Relaxed structures: MgZnGe2O6

Biaxial strain was applied to MgZnGe2O6 in the (0001) plane. Positive strain is tensile. The atoms and the rest of the lattice relaxed, so that the only stress is the imposed one.

MgZnGe2O6 (R3), -2% biaxial strain in the (0001) plane, relaxed in PBEsol (VASP):
{"group": "R3", "cell": {"a": 4.87, "c": 14.02}, "sites": [["Ge", "3a", 0, 0, 0.1562], ["Ge", "3a", 0, 0, 0.8455], ["Mg", "3a", 0, 0, 0.6432], ["O", "9b", 0.0164, 0.3796, 0.4213], ["O", "9b", 0.0367, 0.6866, 0.9086], ["Zn", "3a", 0, 0, 0.3652]]}

MgZnGe2O6 (R3), -1% biaxial strain in the (0001) plane, relaxed in PBEsol (VASP):
{"group": "R3", "cell": {"a": 4.92, "c": 13.924}, "sites": [["Ge", "3a", 0, 0, 0.1559], ["Ge", "3a", 0, 0, 0.8458], ["Mg", "3a", 0, 0, 0.6422], ["O", "9b", 0.0167, 0.3802, 0.4212], ["O", "9b", 0.0379, 0.6877, 0.9086], ["Zn", "3a", 0, 0, 0.3667]]}

MgZnGe2O6 (R3), +1% biaxial strain in the (0001) plane, relaxed in PBEsol (VASP):
{"group": "R3", "cell": {"a": 5.019, "c": 13.741}, "sites": [["Ge", "3a", 0, 0, 0.1536], ["Ge", "3a", 0, 0, 0.8445], ["Mg", "3a", 0, 0, 0.3598], ["O", "9b", 0.0171, 0.6437, 0.4247], ["O", "9b", 0.0475, 0.3506, 0.9125], ["Zn", "3a", 0, 0, 0.6304]]}

MgZnGe2O6 (R3), +2% biaxial strain in the (0001) plane, relaxed in PBEsol (VASP):
{"group": "R3", "cell": {"a": 5.069, "c": 13.654}, "sites": [["Ge", "3a", 0, 0, 0.1534], ["Ge", "3a", 0, 0, 0.8447], ["Mg", "3a", 0, 0, 0.3607], ["O", "9b", 0.0171, 0.6429, 0.4247], ["O", "9b", 0.0475, 0.3508, 0.9127], ["Zn", "3a", 0, 0, 0.6291]]}

MgZnGe2O6 (R3), +2% biaxial strain in the (0001) plane, other dimensions held, relaxed in PBEsol (VASP):
{"group": "R3", "cell": {"a": 5.069, "c": 13.832}, "sites": [["Ge", "3a", 0, 0, 0.154], ["Ge", "3a", 0, 0, 0.8441], ["Mg", "3a", 0, 0, 0.3605], ["O", "9b", 0.0167, 0.6426, 0.4253], ["O", "9b", 0.0475, 0.3505, 0.9123], ["Zn", "3a", 0, 0, 0.6288]]}
